Relaxed structures: NbVC

In NbVC, every Nb atom was replaced by Ti, Zr or Mo. Each began in the structure of NbVC, and the atoms and the lattice relaxed within its symmetry.

NbVC (P21/m), relaxed in r2SCAN (our DFT code):
{"group": "P2_1/m", "cell": {"a": 4.787, "b": 3.013, "c": 5.224, "beta": 91.32}, "sites": [["C", "2e", 0.0098, 0.75, 0.7375], ["Nb", "2e", 0.2563, 0.75, 0.0937], ["V", "2e", 0.2422, 0.25, 0.5859]]}

NbVC (P21/m), relaxed in LDA (GPAW):
{"group": "P2_1/m", "cell": {"a": 4.709, "b": 2.964, "c": 5.162, "beta": 92.07}, "sites": [["C", "2e", 0.0097, 0.75, 0.7388], ["Nb", "2e", 0.2563, 0.75, 0.097], ["V", "2e", 0.2418, 0.25, 0.5885]]}

NbVC (P21/m), relaxed in GAM (VASP):
{"group": "P2_1/m", "cell": {"a": 4.782, "b": 2.995, "c": 5.181, "beta": 90.86}, "sites": [["C", "2e", 0.0125, 0.75, 0.7365], ["Nb", "2e", 0.2527, 0.75, 0.0927], ["V", "2e", 0.2449, 0.25, 0.5837]]}

NbVC (P21/m), relaxed in r2SCAN+SOC (our DFT code):
{"group": "P2_1/m", "cell": {"a": 4.786, "b": 3.012, "c": 5.225, "beta": 91.39}, "sites": [["C", "2e", 0.0098, 0.75, 0.7375], ["Nb", "2e", 0.2564, 0.75, 0.0941], ["V", "2e", 0.2424, 0.25, 0.5862]]}

NbVC (P21/m), relaxed in HSE06 (our DFT code):
{"group": "P2_1/m", "cell": {"a": 4.762, "b": 2.982, "c": 5.204, "beta": 91.9}, "sites": [["C", "2e", 0.011, 0.75, 0.7364], ["Nb", "2e", 0.2567, 0.75, 0.097], ["V", "2e", 0.2413, 0.25, 0.5877]]}

TiVC (P21/m), relaxed in PBEsol (our DFT code):
{"group": "P2_1/m", "cell": {"a": 4.663, "b": 2.906, "c": 5.144, "beta": 93.16}, "sites": [["C", "2e", 0.0084, 0.75, 0.7407], ["Ti", "2e", 0.2506, 0.75, 0.0991], ["V", "2e", 0.2444, 0.25, 0.5902]]}

TiVC (P21/m), relaxed in GAM (VASP):
{"group": "P2_1/m", "cell": {"a": 4.695, "b": 2.911, "c": 5.158, "beta": 92.88}, "sites": [["C", "2e", 0.0086, 0.75, 0.7402], ["Ti", "2e", 0.2511, 0.75, 0.098], ["V", "2e", 0.2446, 0.25, 0.589]]}

TiVC (P21/m), relaxed in r2SCAN+SOC (our DFT code):
{"group": "P2_1/m", "cell": {"a": 4.692, "b": 2.932, "c": 5.178, "beta": 92.8}, "sites": [["C", "2e", 0.0086, 0.75, 0.7399], ["Ti", "2e", 0.2501, 0.75, 0.098], ["V", "2e", 0.2449, 0.25, 0.5897]]}

TiVC (P21/m), relaxed in HSE06 (our DFT code):
{"group": "P2_1/m", "cell": {"a": 4.664, "b": 2.911, "c": 5.139, "beta": 92.59}, "sites": [["C", "2e", 0.01, 0.75, 0.7388], ["Ti", "2e", 0.2497, 0.75, 0.0974], ["V", "2e", 0.246, 0.25, 0.5883]]}

ZrVC (P21/m), relaxed in PBEsol (our DFT code):
{"group": "P2_1/m", "cell": {"a": 5.089, "b": 3.056, "c": 5.377, "beta": 97.21}, "sites": [["C", "2e", 0.0118, 0.75, 0.7344], ["V", "2e", 0.2103, 0.25, 0.6037], ["Zr", "2e", 0.2575, 0.75, 0.1169]]}

ZrVC (P21/m), relaxed in GAM (VASP):
{"group": "P2_1/m", "cell": {"a": 5.073, "b": 3.062, "c": 5.427, "beta": 95.64}, "sites": [["C", "2e", 0.0175, 0.75, 0.73], ["V", "2e", 0.2182, 0.25, 0.5959], ["Zr", "2e", 0.2549, 0.75, 0.1129]]}

ZrVC (P21/m), relaxed in r2SCAN+SOC (our DFT code):
{"group": "P2_1/m", "cell": {"a": 5.15, "b": 3.096, "c": 5.417, "beta": 96.97}, "sites": [["C", "2e", 0.0086, 0.75, 0.7335], ["V", "2e", 0.2044, 0.25, 0.6067], ["Zr", "2e", 0.2583, 0.75, 0.1138]]}

ZrVC (P21/m), relaxed in HSE06 (our DFT code):
{"group": "P2_1/m", "cell": {"a": 5.144, "b": 3.086, "c": 5.371, "beta": 96.64}, "sites": [["C", "2e", 0.0088, 0.75, 0.7322], ["V", "2e", 0.2012, 0.25, 0.6066], ["Zr", "2e", 0.2575, 0.75, 0.1124]]}

MoVC (P21/m), relaxed in PBEsol (our DFT code):
{"group": "P2_1/m", "cell": {"a": 4.538, "b": 2.958, "c": 5.123, "beta": 90.22}, "sites": [["C", "2e", 0.0079, 0.75, 0.7375], ["Mo", "2e", 0.2512, 0.75, 0.0857], ["V", "2e", 0.2486, 0.25, 0.5821]]}

MoVC (P21/m), relaxed in LDA (GPAW):
{"group": "P2_1/m", "cell": {"a": 4.503, "b": 2.937, "c": 5.087, "beta": 90.22}, "sites": [["C", "2e", 0.0078, 0.75, 0.7379], ["Mo", "2e", 0.2514, 0.75, 0.0857], ["V", "2e", 0.249, 0.25, 0.582]]}

MoVC (P21/m), relaxed in GAM (VASP):
{"group": "P2_1/m", "cell": {"a": 4.567, "b": 2.952, "c": 5.118, "beta": 90.13}, "sites": [["C", "2e", 0.0096, 0.75, 0.736], ["Mo", "2e", 0.2458, 0.75, 0.0855], ["V", "2e", 0.2502, 0.25, 0.582]]}

MoVC (P21/m), relaxed in r2SCAN+SOC (our DFT code):
{"group": "P2_1/m", "cell": {"a": 4.561, "b": 2.973, "c": 5.158, "beta": 90.26}, "sites": [["C", "2e", 0.008, 0.75, 0.737], ["Mo", "2e", 0.2518, 0.75, 0.0855], ["V", "2e", 0.2489, 0.25, 0.5821]]}

MoVC (P21/m), relaxed in HSE06 (our DFT code):
{"group": "P2_1/m", "cell": {"a": 4.518, "b": 2.953, "c": 5.129, "beta": 90.26}, "sites": [["C", "2e", 0.0087, 0.75, 0.735], ["Mo", "2e", 0.2506, 0.75, 0.0854], ["V", "2e", 0.249, 0.25, 0.5818]]}

ZrVC (P21/m), held on the lattice of NbVC, relaxed in r2SCAN (our DFT code):
{"group": "P2_1/m", "cell": {"a": 4.788, "b": 3.013, "c": 5.223, "beta": 91.3}, "sites": [["C", "2e", 0.0202, 0.75, 0.7288], ["V", "2e", 0.2415, 0.25, 0.5837], ["Zr", "2e", 0.261, 0.75, 0.1004]]}

ZrVC (P21/m), held on the lattice of NbVC, relaxed in PBEsol (our DFT code):
{"group": "P2_1/m", "cell": {"a": 4.754, "b": 2.989, "c": 5.195, "beta": 91.71}, "sites": [["C", "2e", 0.0199, 0.75, 0.7299], ["V", "2e", 0.2408, 0.25, 0.5837], ["Zr", "2e", 0.2617, 0.75, 0.1018]]}

ZrVC (P21/m), held on the lattice of NbVC, relaxed in GAM (VASP):
{"group": "P2_1/m", "cell": {"a": 4.782, "b": 2.995, "c": 5.181, "beta": 90.86}, "sites": [["C", "2e", 0.0233, 0.75, 0.7275], ["V", "2e", 0.2436, 0.25, 0.5808], ["Zr", "2e", 0.2584, 0.75, 0.1008]]}

ZrVC (P21/m), held on the lattice of NbVC, relaxed in r2SCAN+SOC (our DFT code):
{"group": "P2_1/m", "cell": {"a": 4.786, "b": 3.012, "c": 5.225, "beta": 91.4}, "sites": [["C", "2e", 0.0201, 0.75, 0.7289], ["V", "2e", 0.2414, 0.25, 0.584], ["Zr", "2e", 0.261, 0.75, 0.1007]]}

ZrVC (P21/m), held on the lattice of NbVC, relaxed in HSE06 (our DFT code):
{"group": "P2_1/m", "cell": {"a": 4.762, "b": 2.983, "c": 5.204, "beta": 91.9}, "sites": [["C", "2e", 0.0214, 0.75, 0.7275], ["V", "2e", 0.2407, 0.25, 0.586], ["Zr", "2e", 0.2595, 0.75, 0.103]]}
